Relaxed structures: WMoS2Te2

In WMoS2Te2, one S atom in 8 (next to 3 Mo) was replaced by N, As or Br. All runs used one cell of 24 atoms, in which the atoms and the lattice relaxed.

N substituting for S (next to 3 Mo) in WMoS2Te2 (P3m1), 1 in 8, relaxed in rev-vdW-DF2 (VASP):
{"group": "P3m1", "cell": {"a": 6.676, "c": 13.258}, "sites": [["Mo", "1c", "2/3", "1/3", 0.718], ["Mo", "3d", 0.1556, 0.3112, 0.7198], ["N", "1a", 0, 0, 0.6538], ["S", "1c", "2/3", "1/3", 0.388], ["S", "3d", 0.0033, 0.5016, 0.6098], ["S", "3d", 0.1664, 0.3328, 0.3878], ["Te", "1a", 0, 0, 0.878], ["Te", "1c", "2/3", "1/3", 0.1301], ["Te", "3d", 0.0011, 0.5005, 0.8619], ["Te", "3d", 0.1671, 0.3341, 0.1305], ["W", "1a", 0, 0, 0.2753], ["W", "3d", 0.5001, 0.0002, 0.2757]]}

As substituting for S (next to 3 Mo) in WMoS2Te2 (P3m1), 1 in 8, relaxed in rev-vdW-DF2 (VASP):
{"group": "P3m1", "cell": {"a": 6.73, "c": 13.192}, "sites": [["As", "1a", 0, 0, 0.6024], ["Mo", "1c", "2/3", "1/3", 0.7241], ["Mo", "3d", 0.1688, 0.3376, 0.7243], ["S", "1c", "2/3", "1/3", 0.3882], ["S", "3d", 0.1659, 0.3317, 0.388], ["S", "3d", 0.5, 0.0001, 0.6145], ["Te", "1a", 0, 0, 0.8655], ["Te", "1c", "2/3", "1/3", 0.1313], ["Te", "3d", 0.1668, 0.3337, 0.1308], ["Te", "3d", 0.5009, 0.0018, 0.8702], ["W", "1a", 0, 0, 0.2755], ["W", "3d", 0.0002, 0.5001, 0.2765]]}

Br substituting for S (next to 3 Mo) in WMoS2Te2 (P3m1), 1 in 8, relaxed in rev-vdW-DF2 (VASP):
{"group": "P3m1", "cell": {"a": 6.715, "c": 13.359}, "sites": [["Br", "1a", 0, 0, 0.6009], ["Mo", "1c", "2/3", "1/3", 0.7284], ["Mo", "3d", 0.1743, 0.3486, 0.7267], ["S", "1c", "2/3", "1/3", 0.3852], ["S", "3d", 0.1671, 0.3341, 0.3849], ["S", "3d", 0.5009, 0.0018, 0.6165], ["Te", "1a", 0, 0, 0.8651], ["Te", "1c", "2/3", "1/3", 0.1303], ["Te", "3d", 0.0003, 0.5002, 0.8731], ["Te", "3d", 0.1665, 0.3331, 0.1303], ["W", "1a", 0, 0, 0.2741], ["W", "3d", 0.5001, 0.0003, 0.2738]]}
